Computed properties of In6Ga2BAl3Sb12 (P1)

In6Ga2BAl3Sb12 was built from In2GaAlSb4 (Cm; itself made from InGaSb2 by substitution) by replacing 33.3% of the Ga by B in an ordered pattern.

PBEsol: plane-wave DFT (VASP), gave the structure
MACE-MPA-0: machine-learned potential, relaxed for itself

Computing times, on virtual CPUs of a shared server
Method | k-points | One run
PBEsol (VASP) | 4×4×4 | 8.7 min on 16 CPUs
MACE-MPA-0 | n/a | 1 s on 1 CPU
One run is the wall time to compute the 24-atom cell from scratch, at fixed geometry with those k-points, plus any analysis of its bands, orbitals and charges, which differs between methods.

The crystal is triclinic (P1). Its primitive cell in fractional coordinates:
a, b, c = 8.845, 9.91, 9.897 Å; α, β, γ = 107.69°, 102.91°, 63.48°
Al 0.9985 0.0101 0.0012
Al 0.334 0.6551 0.6669
Al 0.6658 0.3332 0.3315
B 0.1659 0.3344 0.3322
Ga 0.4953 0.0008 0.0046
Ga 0.8409 0.6618 0.6644
In 0.7581 0.4983 0.0047
In 0.0852 0.1725 0.6586
In 0.409 0.8456 0.3338
In 0.573 0.1716 0.6573
In 0.9227 0.8259 0.3324
In 0.2466 0.4981 0.0064
Sb 0.1956 0.8652 0.5113
Sb 0.5233 0.5411 0.1735
Sb 0.8547 0.2047 0.8283
Sb 0.6041 0.7093 0.8285
Sb 0.9561 0.3775 0.4762
Sb 0.2527 0.0811 0.1796
Sb 0.0412 0.5122 0.191
Sb 0.3617 0.1992 0.8405
Sb 0.6939 0.8666 0.5062
Sb 0.4045 0.3757 0.4743
Sb 0.7674 0.0437 0.16
Sb 0.0999 0.7163 0.8365

Property | PBEsol | MACE-MPA-0
Formation energy (eV/atom) | 0.007 | −0.044
Volume per atom (Å³) | 30.65 | 31.86
Bulk modulus (GPa) | n/a | 46

It has no band gap in PBEsol.

At 0 K, MACE-MPA-0 finds no imaginary vibration in a supercell of 48 atoms.